Relaxed structures: CrBr3

In CrBr3, every Br atom was replaced by Cl or I. Each began in the structure of CrBr3, and the atoms and the lattice relaxed within its symmetry.

CrBr3 (R-3), spin-polarized, relaxed in rVV10:
{"group": "R-3", "cell": {"a": 6.388, "c": 18.173}, "sites": [["Br", "18f", 0.0012, 0.3509, 0.4203], ["Cr", "6c", 0, 0, 0.1664]]}

CrCl3 (R-3), spin-polarized, relaxed in rVV10:
{"group": "R-3", "cell": {"a": 6.015, "c": 17.091}, "sites": [["Cl", "18f", 0.0008, 0.6479, 0.4214], ["Cr", "6c", 0, 0, 0.1665]]}

CrI3 (R-3), spin-polarized, relaxed in rVV10:
{"group": "R-3", "cell": {"a": 6.938, "c": 19.679}, "sites": [["Cr", "6c", 0, 0, 0.1662], ["I", "18f", 0.0017, 0.3503, 0.4198]]}

CrCl3 (R-3), held on the lattice of CrBr3, spin-polarized, relaxed in rVV10:
{"group": "R-3", "cell": {"a": 6.388, "c": 18.173}, "sites": [["Cl", "18f", 0.0002, 0.6312, 0.4276], ["Cr", "6c", 0, 0, 0.1666]]}

CrCl3 (R-3), held on the lattice of CrBr3, spin-polarized, relaxed in r2SCAN+rVV10:
{"group": "R-3", "cell": {"a": 6.326, "c": 18.329}, "sites": [["Cl", "18f", 0.0001, 0.6313, 0.429], ["Cr", "6c", 0, 0, 0.1666]]}
